Ni2MnFe (Pmma)

This crystal was built from NiFe (P4/mmm) by making a 2 + 2 superlattice of Fe and Mn (110) planes.

Method
Structure relaxed by PBEsol in our DFT code. Also run on that structure: r2SCAN-L (VASP). Relaxed separately: the machine-learned potential PET-OMat-S.

Computing times, on virtual CPUs of a shared Intel Xeon server
Method | k-points | One run
PBEsol (our DFT code) | 10×10×5 | 2.9 min on 1 CPU
r2SCAN-L (VASP) | 10×10×5 | not given
PET-OMat-S | n/a | under 1 s on 1 CPU
PBEsol+DMFT (w2dynamics) | 10×10×6 | not given
One run is the wall time to compute the 8-atom cell from scratch, at fixed geometry with those k-points, plus any analysis of its bands, orbitals and charges, which differs between methods. DMFT's k-points and times are for primitive cells, which can have fewer atoms, and one run covers its bands and all the iterations of its loop.

The formation energy's elemental references include antiferromagnetic fcc Mn. r2SCAN-L is an orbital-free form of r2SCAN, which takes the density's Laplacian in place of the kinetic energy density. Bulk Ni2MnFe (2 + 2 superlattice) was computed with parallel spins. At its relaxed geometry under PBEsol, the lower of two antiparallel starts ends about 25 meV per magnetic atom lower, so the moment, gap and stability given are not the ground state's.

Structure
data_Ni2MnFe
_symmetry_space_group_name_H-M 'Pmma'
_symmetry_Int_Tables_number 51
_cell_length_a 3.457
_cell_length_b 3.556
_cell_length_c 6.897
_cell_angle_alpha 90
_cell_angle_beta 90
_cell_angle_gamma 90
loop_
_atom_site_label
_atom_site_fract_x
_atom_site_fract_y
_atom_site_fract_z
Mn1 0.25 0 0.3799
Fe1 0.75 0 0.126
Ni1 0.25 0.5 0.6234
Ni2 0.25 0.5 0.1268

Stability
At 0 K, PBEsol finds no imaginary vibration at the zone centre.

Properties
Property | PBEsol | PET-OMat-S | r2SCAN-L
Formation energy (eV/atom) | 0.001 | −0.034 | n/a
Spin moment per atom (μB) | 1.17 | n/a | 1.36
Volume per atom (Å³) | 10.60 | 11.68 | n/a
Bulk modulus (GPa) | 218 | 124 | n/a

It has no band gap in PBEsol, and the states at the Fermi level are mainly Mn d, Ni d and Fe d. r2SCAN in our DFT code has no result, as it relaxes the crystal to another structure. Dynamical mean-field theory (PBEsol+DMFT in w2dynamics; U = 6.6 eV and J = 0.82 eV on Fe d; U = 6 eV and J = 0.76 eV on Mn d; U = 8.5 eV and J = 0.93 eV on Ni d) describes the paramagnet at 600 K. Such results depend on U and J. The paramagnet is a bad metal, in which d electrons of Mn and Fe scatter too strongly to form quasiparticles, so it has no mass enhancement. It has unscreened d moments of up to 2.5 μB.